Zr4MoAl3 (I4/mmm)

This crystal was built from Sc4MoAl3 (I4/mmm) by replacing Sc by Zr.

The geometry is from r2SCAN (our DFT code, 500 eV cutoff) under symmetry constraints. Values from PBEsol (our DFT code) follow a separate relaxation.

Computing times, on virtual CPUs of a shared Intel Xeon server
Method | k-points | One run
r2SCAN (our DFT code) | 8×8×8 | 83 s on 1 CPU
PBEsol (our DFT code) | 8×8×8 | 56 s on 1 CPU
SCAN (VASP) | 8×8×8 | not given
OFR2 (VASP) | 8×8×8 | not given
HSE06 (our DFT code) | 7×7×7 | 53 s on 6 CPUs
HISS (our DFT code) | 7×7×7 | 55 s on 6 CPUs
PBEsol+DMFT (w2dynamics) | 8×8×8 | not given
One run is the wall time to compute the 8-atom cell from scratch, at fixed geometry with those k-points, plus any analysis of its bands, orbitals and charges, which differs between methods. DMFT's k-points and times are for primitive cells, which can have fewer atoms, and one run covers its bands and all the iterations of its loop.

The resistivity is only the part that phonons cause in a perfect, ordered crystal, by the Boltzmann equation with harmonic phonons and no thermal expansion. In tests, half of 74 compounds measured 1.1 to 2 times r2SCAN's value, or 1.2 to 2.1 times PBEsol's, in part from their defects. A quarter measured more, carbides often several times as much, and a few about a third less than was computed. The mean over directions is the inverse of the mean conductivity, and is near a polycrystal's value.

Property | Method and value
Formation energy (eV/atom) | r2SCAN gives −0.380, PBEsol gives −0.350
Volume per atom (Å³) | r2SCAN gives 19.13, PBEsol gives 18.63
Resistivity from phonons at 300 K (mean over directions), in μΩ cm | r2SCAN gives 73.0, PBEsol gives 49.4
Bulk modulus (GPa) | PBEsol gives 122

It has no band gap in r2SCAN, and the states at the Fermi level are mainly Zr d. It has none in HSE06 or HISS either. Dynamical mean-field theory (PBEsol+DMFT in w2dynamics; U = 3.2 eV and J = 0.53 eV on Mo d) describes the paramagnet at 600 K. Such results depend on U and J. The paramagnet is a Fermi liquid. It has a mass enhancement of 1.0 and no large unscreened d moment.

At 0 K, r2SCAN finds no imaginary vibration in a supercell of 216 atoms.

data_Zr4MoAl3
_symmetry_space_group_name_H-M 'I4/mmm'
_symmetry_Int_Tables_number 139
_cell_length_a 4.609
_cell_length_b 4.609
_cell_length_c 14.407
_cell_angle_alpha 90
_cell_angle_beta 90
_cell_angle_gamma 90
loop_
_atom_site_label
_atom_site_fract_x
_atom_site_fract_y
_atom_site_fract_z
Al1 0 0 0.5
Al2 0 0 0.2459
Zr1 0 0.5 0.1211
Mo1 0 0 0